Computed properties of Ga4BSb5 (I-4m2)

Ga4BSb5 was built from Ga4BP5 (I-4m2; itself made from GaP by substitution) by replacing P by Sb.

Method
r2SCAN: meta-GGA DFT (our DFT code), gave the structure
HSE06: hybrid DFT (VASP), at the r2SCAN geometry
PBEsol: plane-wave DFT (our DFT code), relaxed for itself

Computing times, on virtual CPUs of a shared AMD EPYC server
Method | k-points | One run
r2SCAN (our DFT code) | 6×6×6 | 1.8 min on 1 CPU
PBEsol (our DFT code) | 6×6×6 | 58 s on 1 CPU
MGGAC (VASP) | 6×6×6 | not given
HSE06 (VASP) | 4×4×4 | not given
HSEsol (VASP) | 4×4×4 | not given
One run is the wall time to compute the 10-atom cell from scratch, at fixed geometry with those k-points, plus any analysis of its bands, orbitals and charges, which differs between methods.

Spin-orbit coupling is left out of the properties listed below, though the crystal holds Sb.

Properties
Property | r2SCAN | HSE06 | PBEsol
Band gap (eV) | 0.12 | 0.50 | 0.00
Formation energy (eV/atom) | −0.028 | n/a | 0.068
Volume per atom (Å³) | 26.50 | n/a | 26.15
Bulk modulus (GPa) | n/a | n/a | 58

The r2SCAN gap is so narrow that the bands may be crossed or inverted. mBJ in the program VASP has no result, as it failed a test of convergence.

Stability
At 0 K, r2SCAN finds no imaginary vibration at the zone centre.

Structure
The crystal is tetragonal (I-4m2). Its primitive cell in extended XYZ format, in Å:
10
Lattice="0 -4.2011 0 -4.2011 0 0 2.1005 -2.1005 -15.0151" pbc="T T T"
B 0 0 0
Sb 0 -2.101 -10.65
Sb -2.101 -4.201 -13.791
Sb -2.101 -4.201 -1.224
Sb 0 -2.101 -4.365
Sb -2.101 -4.201 -7.508
Ga 0 -4.201 -5.937
Ga -2.101 -2.101 -9.078
Ga 0 -4.201 -12.215
Ga -2.101 -2.101 -2.8